Crystal record: Mo4IrPt3 (Pmm2)

The starting structure is that of MoPt (Pmma), with 1/4 of the Pt replaced by Ir in one ordered arrangement.

The geometry is from LDA (VASP, 450 eV cutoff) under symmetry constraints. Values from the machine-learned potential PET-MAD-S 1.6 follow a separate relaxation.

Computing times, on virtual CPUs of a shared server
Method | k-points | One run
LDA (VASP) | 15×9×4 | not given
TPSS (Quantum ESPRESSO) | 15×9×4 | 11 min on 16 CPUs
PET-MAD-S 1.6 | n/a | under 1 s on 1 CPU
One run is the wall time to compute the 8-atom cell from scratch, at fixed geometry with those k-points, plus any analysis of its bands, orbitals and charges, which differs between methods.

The density of states is a broadened average over interpolated bands, and can be 20% or more from the value at the Fermi level itself. A review of the runs doubts the density of states, as the average over energy may be far from the value at the Fermi level itself, and can even change the other way.

The crystal is orthorhombic, Pmm2 (No. 25), with a = 2.717 Å, b = 4.422 Å, c = 9.729 Å. Its sites are Mo 1a (0, 0, 0.921), 1b (0, 1/2, 0.581), 1a (0, 0, 0.414), 1b (0, 1/2, 0.084); Ir 1c (1/2, 0, 0.166); Pt 1c (1/2, 0, 0.667), 1d (1/2, 1/2, 0.834), 1d (1/2, 1/2, 0.333).

Formation energy (eV/atom): LDA gives −0.380, PET-MAD-S 1.6 gives −0.341
Bulk modulus (GPa): PET-MAD-S 1.6 gives 251
Density of states within 0.4 eV of E_F (states/eV per atom): LDA gives 0.61

At 0 K, PET-MAD-S 1.6 finds no imaginary vibration in a supercell of 64 atoms.